Relaxed structures: WMoS2Se2

In WMoS2Se2, one W atom in 8 (site 2 of 2) was replaced by Sc or Nb. All runs used one cell of 48 atoms, in which the atoms and the lattice relaxed.

Sc substituting for W (site 2 of 2) in WMoS2Se2 (P3m1), 1 in 8, relaxed in r2SCAN+D3(BJ):
{"group": "P3m1", "cell": {"a": 6.515, "c": 25.24}, "sites": [["Mo", "1c", "2/3", "1/3", 0.1211], ["Mo", "1c", "2/3", "1/3", 0.6211], ["Mo", "3d", 0.1667, 0.3333, 0.1212], ["Mo", "3d", 0.1667, 0.3334, 0.6212], ["S", "1a", 0, 0, 0.0615], ["S", "1a", 0, 0, 0.5613], ["S", "1c", "2/3", "1/3", 0.3112], ["S", "1c", "2/3", "1/3", 0.939], ["S", "3d", 0.0001, 0.5, 0.5613], ["S", "3d", 0.0003, 0.5001, 0.0613], ["S", "3d", 0.1667, 0.3333, 0.3112], ["S", "3d", 0.1716, 0.3432, 0.9435], ["Sc", "1a", 0, 0, 0.8834], ["Se", "1a", 0, 0, 0.1879], ["Se", "1a", 0, 0, 0.6878], ["Se", "1c", "2/3", "1/3", 0.4382], ["Se", "1c", "2/3", "1/3", 0.8172], ["Se", "3d", 0.1667, 0.3333, 0.4382], ["Se", "3d", 0.1694, 0.3387, 0.8129], ["Se", "3d", 0.5001, 0.0002, 0.6879], ["Se", "3d", 0.5001, 0.0002, 0.1878], ["W", "1a", 0, 0, 0.3713], ["W", "3d", 0, 0.5, 0.3713], ["W", "3d", 0.0144, 0.5072, 0.8819]]}

Nb substituting for W (site 2 of 2) in WMoS2Se2 (P3m1), 1 in 8, relaxed in r2SCAN+D3(BJ):
{"group": "P3m1", "cell": {"a": 6.493, "c": 25.231}, "sites": [["Mo", "1c", "2/3", "1/3", 0.1201], ["Mo", "1c", "2/3", "1/3", 0.6217], ["Mo", "3d", 0.1667, 0.3334, 0.1202], ["Mo", "3d", 0.1667, 0.3334, 0.6218], ["Nb", "1a", 0, 0, 0.8828], ["S", "1a", 0, 0, 0.0603], ["S", "1a", 0, 0, 0.5617], ["S", "1c", "2/3", "1/3", 0.3108], ["S", "1c", "2/3", "1/3", 0.9417], ["S", "3d", 0.0001, 0.5, 0.5617], ["S", "3d", 0.0002, 0.5001, 0.0603], ["S", "3d", 0.1667, 0.3333, 0.3108], ["S", "3d", 0.1695, 0.3389, 0.9428], ["Se", "1a", 0, 0, 0.1871], ["Se", "1a", 0, 0, 0.6886], ["Se", "1c", "2/3", "1/3", 0.4382], ["Se", "1c", "2/3", "1/3", 0.8159], ["Se", "3d", 0.1667, 0.3333, 0.4382], ["Se", "3d", 0.1686, 0.3372, 0.8147], ["Se", "3d", 0.5, 0.0001, 0.6886], ["Se", "3d", 0.5001, 0.0001, 0.187], ["W", "1a", 0, 0, 0.3711], ["W", "3d", 0, 0.5, 0.3711], ["W", "3d", 0.0019, 0.5009, 0.8826]]}

Nb substituting for W (site 2 of 2) in WMoS2Se2 (P3m1), 1 in 8, relaxed in PBE+D3(BJ):
{"group": "P3m1", "cell": {"a": 6.453, "c": 24.691}, "sites": [["Mo", "1c", "2/3", "1/3", 0.1202], ["Mo", "1c", "2/3", "1/3", 0.6215], ["Mo", "3d", 0.1667, 0.3334, 0.1203], ["Mo", "3d", 0.1667, 0.3334, 0.6216], ["Nb", "1a", 0, 0, 0.8824], ["S", "1a", 0, 0, 0.0588], ["S", "1a", 0, 0, 0.5599], ["S", "1c", "2/3", "1/3", 0.3091], ["S", "1c", "2/3", "1/3", 0.9431], ["S", "3d", 0.0001, 0.5, 0.5599], ["S", "3d", 0.0003, 0.5002, 0.0587], ["S", "3d", 0.1667, 0.3333, 0.3091], ["S", "3d", 0.1692, 0.3383, 0.9442], ["Se", "1a", 0, 0, 0.1894], ["Se", "1a", 0, 0, 0.6907], ["Se", "1c", "2/3", "1/3", 0.4407], ["Se", "1c", "2/3", "1/3", 0.8132], ["Se", "3d", 0.1667, 0.3333, 0.4407], ["Se", "3d", 0.1684, 0.3368, 0.812], ["Se", "3d", 0.5001, 0.0001, 0.6907], ["Se", "3d", 0.5001, 0.0001, 0.1893], ["W", "1a", 0, 0, 0.3712], ["W", "3d", 0, 0.5, 0.3712], ["W", "3d", 0.0019, 0.5009, 0.8822]]}
